Computed properties of ScPb2NbO6 (P21/c)

The starting structure is a calculated one from the Alexandria database (agm004935338).

PBEsol: plane-wave DFT (Quantum ESPRESSO), gave the structure
HSE06: hybrid DFT (VASP), at the PBEsol geometry
MACE-MPA-0: machine-learned potential, relaxed for itself

Computing times, on virtual CPUs of a shared AMD EPYC server
Method | k-points | One run
PBEsol (Quantum ESPRESSO) | 4×4×3 | 2.2 min on 8 CPUs
r2SCAN (VASP) | 4×4×3 | not given
HSEsol (VASP) | 3×2×2 | not given
HSE06 (VASP) | 3×2×2 | not given
MACE-MPA-0 | n/a | under 1 s on 1 CPU
One run is the wall time to compute the 20-atom cell from scratch, at fixed geometry with those k-points, plus any analysis of its bands, orbitals and charges, which differs between methods.

Spin-orbit coupling is left out of the properties listed below, though the crystal holds Pb.

The crystal is monoclinic (P21/c). Its primitive cell in extended XYZ format, in Å:
20
Lattice="5.724 0 0.0018 0 5.7067 0 -5.7123 0 8.0522" pbc="T T T"
O -3.205 2.895 6.096
O 3.217 2.811 1.958
O 0.36 0.042 5.985
O -0.349 5.665 2.069
O -1.525 1.25 4.291
O 1.537 4.457 3.763
O -1.319 4.103 7.789
O 1.331 1.603 0.265
O -1.236 4.167 4.292
O 1.248 1.54 3.762
O -1.608 1.314 7.789
O 1.62 4.393 0.265
Sc -2.856 2.853 4.026
Sc 0 0 0
Nb 2.862 2.853 0.001
Nb 0.006 0 4.027
Pb 0.038 2.944 2.018
Pb -0.026 2.763 6.036
Pb 2.83 0.09 2.01
Pb -2.818 5.617 6.044

Property | PBEsol | HSE06 | MACE-MPA-0
Band gap (eV) | 2.27 | 3.40 | n/a
Formation energy (eV/atom) | −2.384 | n/a | −2.408
Volume per atom (Å³) | 13.15 | n/a | 13.80
Bulk modulus (GPa) | 167 | n/a | 144

In PBEsol the gap is nearly direct; the valence edge is mainly O p and Pb s; the conduction edge is mainly Nb d and Sc d.

A sample of this composition has been made, with a cell that fits Pm-3m (Caranoni et al., 1993).

At 0 K, PBEsol finds it unstable, with imaginary vibration at the zone centre (down to 36i cm⁻¹).